HgMg3SeTe3 (Amm2)

HgMg3SeTe3 was derived from HgZn3SeTe3 (Amm2; itself made from ZnTe by substitution) by replacing Zn by Mg.

Method
Structure relaxed by HSE06 in our DFT code. Also run on that structure: the hybrid DD-r2SCANH+SOC (our DFT code). Relaxed separately: r2SCAN (our DFT code) and r2SCAN+D4+SOC (our DFT code).

Computing times, on virtual CPUs of a shared AMD EPYC server
Method | k-points | One run
HSE06 (our DFT code) | 6×4×4 | 72 s on 4 CPUs
r2SCAN (our DFT code) | 6×4×4 | 76 s on 1 CPU
r2SCAN+D4+SOC (our DFT code) | 6×4×4 | 88 s on 2 CPUs
MS0 (VASP) | 6×4×4 | not given
DD-r2SCANH+SOC (our DFT code) | 3×2×2 | 2.2 min on 4 CPUs
One run is the wall time to compute the 8-atom cell from scratch, at fixed geometry with those k-points, plus any analysis of its bands, orbitals and charges, which differs between methods. One run of DD-r2SCANH+SOC (our DFT code) leaves out the run for its permittivity.

DD-r2SCANH is a dielectric-dependent global hybrid on r2SCAN, whose share of exact exchange is 1/ε∞. By the cell's electronic permittivity in r2SCAN, 1/ε∞ is 16.2%.

Structure
Orthorhombic, Amm2 (No. 38), with a = 4.508 Å, b = 9.008 Å, c = 12.672 Å
Mg 4d (0, 0.235, 0.4947), 2b (1/2, 0, 0.2614)
Se 2a (0, 0, 0.3732)
Te 4e (1/2, 0.244, 0.1227), 2a (0, 0, 0.8814)
Hg 2b (1/2, 0, 0.7493)

Hg has 4 Te at 2.81 Å.

Properties
Property | Method and value
Band gap (eV) | HSE06 gives 1.81, r2SCAN gives 1.43, r2SCAN+D4+SOC gives 1.28, DD-r2SCANH+SOC gives 2.05
Formation energy (eV/atom) | HSE06 gives −0.920, r2SCAN gives −0.920
Volume per atom (Å³) | HSE06 gives 32.16, r2SCAN gives 32.18, r2SCAN+D4+SOC gives 31.73
Harmonic-mean electron mass (m_e) | r2SCAN gives 0.139, r2SCAN+D4+SOC gives 0.138
Harmonic-mean hole mass (m_e) | r2SCAN gives 0.34, r2SCAN+D4+SOC gives 0.26

In HSE06 the gap is direct.

Stability
At 0 K, HSE06 finds no imaginary vibration at the zone centre, though PBEsol in our DFT code finds a vibration that is very soft or unstable.